Relaxed structures: Cs2BrCl

In Cs2BrCl, every Cs atom was replaced by K, Rb or Tl. Each began in the structure of Cs2BrCl, and the atoms and the lattice relaxed within its symmetry.

Rb2BrCl (P4/mmm), relaxed in PBEsol (Quantum ESPRESSO):
{"group": "P4/mmm", "cell": {"a": 5.636, "c": 3.99}, "sites": [["Br", "1d", 0.5, 0.5, 0.5], ["Cl", "1b", 0, 0, 0.5], ["Rb", "2f", 0, 0.5, 0]]}

Tl2BrCl (P4/mmm), unstable to distortion according to a learned potential, relaxed in PBEsol (Quantum ESPRESSO):
{"group": "P4/mmm", "cell": {"a": 5.432, "c": 3.852}, "sites": [["Br", "1d", 0.5, 0.5, 0.5], ["Cl", "1b", 0, 0, 0.5], ["Tl", "2f", 0, 0.5, 0]]}

Rb2BrCl (P4/mmm), held on the lattice of Cs2BrCl, relaxed in PBEsol (Quantum ESPRESSO):
{"group": "P4/mmm", "cell": {"a": 5.881, "c": 4.161}, "sites": [["Br", "1d", 0.5, 0.5, 0.5], ["Cl", "1b", 0, 0, 0.5], ["Rb", "2f", 0, 0.5, 0]]}
